Relaxed structures: SeICl

In SeICl, a fraction x of the Cl atoms was replaced by Br. Every composition used one cell of 12 atoms with 4 of these sites, and the atoms and the lattice relaxed.

SeICl (P1), relaxed in r2SCAN+D3(BJ):
12
Lattice="4.9578 -1.6969 -6.0687 4.8237 -6.7397 0.3295 -6.3336 -1.0905 -5.6564" pbc="T T T"
Cl 0.69 -3.734 -10.192
I 0.018 -4.841 -7.72
Cl 2.478 -7.558 -7.036
Se 4.115 -8.115 -5.677
Se 5.226 -6.03 -5.507
Se -0.42 -5.727 -5.301
I 3.292 -4.393 -4.931
I -2.354 -4.089 -4.725
Cl 1.378 -2.34 -4.329
I 0.706 -3.447 -1.858
Cl 3.166 -6.164 -1.173
Se 4.803 -6.721 0.185

SeICl (P1), relaxed in HSE06+D3(BJ):
12
Lattice="4.9784 -1.4848 -5.7927 4.78 -6.6477 0.4722 -6.2178 -0.8966 -5.2992" pbc="T T T"
Cl 0.771 -3.293 -9.527
I 0.1 -4.529 -7.139
Cl 2.614 -7.326 -6.752
Se 4.173 -7.84 -5.319
Se 5.199 -5.751 -5.028
Se -0.399 -5.457 -4.781
I 3.266 -4.132 -4.529
I -2.332 -3.838 -4.282
Cl 1.39 -2.102 -3.981
I 0.72 -3.338 -1.593
Cl 3.234 -6.135 -1.206
Se 4.793 -6.65 0.227

Se4I4BrCl3 (P1), relaxed in rVV10:
12
Lattice="5.0235 -1.4905 -6.0211 4.8287 -6.784 0.5194 -6.1777 -0.8138 -5.4599" pbc="T T T"
Cl 0.88 -3.198 -9.918
I 0.218 -4.55 -7.468
Cl 2.482 -7.431 -6.779
Se -0.685 -1.195 -5.851
Se 5.316 -5.866 -5.223
Se -0.21 -5.523 -5.026
I 3.363 -4.111 -4.704
I -2.209 -3.848 -4.469
Br 1.524 -1.816 -4.068
I 0.752 -3.439 -1.647
Cl 3.214 -6.332 -1.195
Se 0.018 -0.066 -0.246

Se4I4BrCl3 (P1), relaxed in HSE06+D3(BJ):
12
Lattice="5.0311 -1.4649 -5.8168 4.8512 -6.6956 0.523 -6.2264 -0.803 -5.3036" pbc="T T T"
Cl 0.835 -3.27 -9.551
I 0.184 -4.457 -7.155
Cl 2.605 -7.281 -6.674
Se 4.173 -7.821 -5.248
Se 5.227 -5.75 -4.963
Se -0.321 -5.405 -4.794
I 3.315 -4.077 -4.483
I -2.287 -3.83 -4.282
Br 1.453 -1.919 -3.922
I 0.717 -3.358 -1.503
Cl 3.404 -6.235 -1.283
Se 4.944 -6.715 0.177

Se2I2BrCl (P1), relaxed in r2SCAN+D3(BJ):
12
Lattice="5.1143 -1.5544 -6.034 4.954 -6.8194 0.4887 -6.3572 -0.8626 -5.5266" pbc="T T T"
Br 0.883 -3.301 -9.934
I 0.133 -4.644 -7.442
Cl 2.706 -7.498 -6.948
Se 4.32 -8.02 -5.54
Se 5.367 -5.926 -5.295
Se -0.369 -5.58 -5.041
I 3.413 -4.264 -4.762
I -2.322 -3.918 -4.508
Br 1.504 -2.092 -4.154
I 0.754 -3.436 -1.662
Cl 3.328 -6.289 -1.167
Se 4.941 -6.811 0.24

Se2I2BrCl (P1), relaxed in rVV10:
12
Lattice="5.0664 -1.4333 -6.0114 4.8797 -6.8176 0.5996 -6.2124 -0.731 -5.4503" pbc="T T T"
Br 0.946 -2.904 -9.795
I 0.211 -4.511 -7.347
Cl 2.626 -7.433 -6.83
Se -0.616 -1.142 -5.952
Se 5.39 -5.833 -5.186
Se -0.25 -5.482 -4.905
I 3.408 -4.101 -4.668
I -2.232 -3.75 -4.387
Br 1.519 -1.822 -4.065
I 0.784 -3.429 -1.617
Cl 3.199 -6.351 -1.099
Se -0.043 -0.06 -0.221

Se4I4Br3Cl (P1), relaxed in rVV10:
12
Lattice="5.0518 -1.4543 -5.9385 4.9618 -6.8258 0.6506 -6.3049 -0.6774 -5.4882" pbc="T T T"
Cl 0.829 -3.051 -9.776
I 0.196 -4.417 -7.33
Br 2.552 -7.447 -6.844
Se -0.681 -1.101 -5.878
Se 5.389 -5.794 -5.047
Se -0.252 -5.382 -4.882
I 3.404 -4.065 -4.56
I -2.271 -3.718 -4.366
Br 1.493 -1.794 -4.011
I 0.801 -3.383 -1.557
Br 3.277 -6.456 -1.189
Se 0.048 -0.05 -0.228

Se4I4Br3Cl (P1), relaxed in HSE06+D3(BJ):
12
Lattice="5.0226 -1.4234 -5.7857 4.9606 -6.7426 0.6727 -6.3014 -0.6393 -5.3802" pbc="T T T"
Cl 0.782 -3.125 -9.497
I 0.164 -4.325 -7.086
Br 2.658 -7.303 -6.74
Se 4.321 -7.759 -5.178
Se 5.31 -5.661 -4.881
Se -0.334 -5.235 -4.715
I 3.363 -4.024 -4.41
I -2.312 -3.654 -4.227
Br 1.445 -1.897 -3.904
I 0.787 -3.297 -1.459
Br 3.359 -6.338 -1.163
Se 5.037 -6.726 0.387

SeIBr (P1), relaxed in r2SCAN+D3(BJ):
12
Lattice="5.1639 -1.4454 -5.938 5.0931 -6.8335 0.6807 -6.4931 -0.6751 -5.5291" pbc="T T T"
Br 0.815 -3.049 -9.742
I 0.119 -4.42 -7.248
Br 2.785 -7.461 -6.911
Se 4.48 -7.875 -5.343
Se 5.43 -5.747 -5.055
Se -0.399 -5.362 -4.85
I 3.44 -4.108 -4.561
I -2.388 -3.723 -4.356
Br 1.48 -1.989 -4.009
I 0.784 -3.36 -1.515
Br 3.45 -6.401 -1.177
Se 5.145 -6.814 0.39

SeIBr (P1), relaxed in rVV10:
12
Lattice="5.1319 -1.4191 -5.9002 5.0529 -6.8651 0.7068 -6.3964 -0.616 -5.4562" pbc="T T T"
Br 0.868 -2.825 -9.653
I 0.179 -4.377 -7.162
Br 2.736 -7.485 -6.879
Se -0.589 -1.077 -5.963
Se 5.448 -5.771 -4.946
Se -0.316 -5.369 -4.724
I 3.424 -4.078 -4.481
I -2.34 -3.676 -4.259
Br 1.5 -1.807 -3.975
I 0.811 -3.359 -1.484
Br 3.368 -6.468 -1.201
Se 0.043 -0.06 -0.285

SeIBr (P1), relaxed in HSE06+D3(BJ):
12
Lattice="5.0533 -1.3956 -5.7934 4.9941 -6.7518 0.7102 -6.3444 -0.6132 -5.3955" pbc="T T T"
Br 0.803 -2.913 -9.492
I 0.145 -4.31 -7.037
Br 2.721 -7.317 -6.752
Se 4.389 -7.758 -5.191
Se 5.339 -5.646 -4.874
Se -0.36 -5.254 -4.675
I 3.375 -4.022 -4.404
I -2.324 -3.63 -4.205
Br 1.449 -1.909 -3.897
I 0.79 -3.306 -1.443
Br 3.367 -6.313 -1.158
Se 5.035 -6.753 0.404
